MoIrGe2 (P21)

This crystal was built from MoRuGe2 (P21; itself made from RuGe by substitution) by replacing Ru by Ir.

The geometry is from r2SCAN (VASP, 500 eV cutoff) under symmetry constraints. Values from PBEsol (VASP) and the machine-learned potential PET-OMAD-S follow a separate relaxation.

Computing times, on virtual CPUs of a shared server
Method | k-points | One run
r2SCAN (VASP) | 8×8×8 | not given
r2SCAN (GPAW) | 8×8×8 | 6.3 min on 8 CPUs
PBEsol (VASP) | 8×8×8 | not given
rSCAN (VASP) | 8×8×8 | not given
PET-OMAD-S | n/a | under 1 s on 1 CPU
One run is the wall time to compute the 8-atom cell from scratch, at fixed geometry with those k-points, plus any analysis of its bands, orbitals and charges, which differs between methods.

The density of states is a broadened average over interpolated bands, and can be 20% or more from the value at the Fermi level itself. The k-mesh alone can make changes of about 3% in the density of states, so its trend here is hardly resolved.

The crystal is monoclinic (P21). Its primitive cell in POSCAR format:
MoIrGe2
1.0
5.0899 0 0.0021
0 4.8408 0
0.0026 0 4.9338
Ge Mo Ir
4 2 2
Direct
0.8404 0.9082 0.0925
0.1596 0.4082 0.9075
0.6674 0.5896 0.5884
0.3326 0.0896 0.4116
0.3796 0.8815 0.8822
0.6204 0.3815 0.1178
0.1275 0.6207 0.3743
0.8725 0.1207 0.6257

Property | Method and value
Formation energy (eV/atom) | r2SCAN gives −0.141, PBEsol gives −0.208, PET-OMAD-S gives −0.225
Volume per atom (Å³) | r2SCAN gives 15.20, PBEsol gives 14.91, PET-OMAD-S gives 14.80
Bulk modulus (GPa) | PET-OMAD-S gives 183
Density of states at E_F (states/eV per atom) | r2SCAN gives 0.60, PBEsol gives 0.66

It has no band gap in r2SCAN, and the states at the Fermi level are mainly Mo d and Ir d.

At 0 K, PET-OMAD-S finds no imaginary vibration in a supercell of 64 atoms.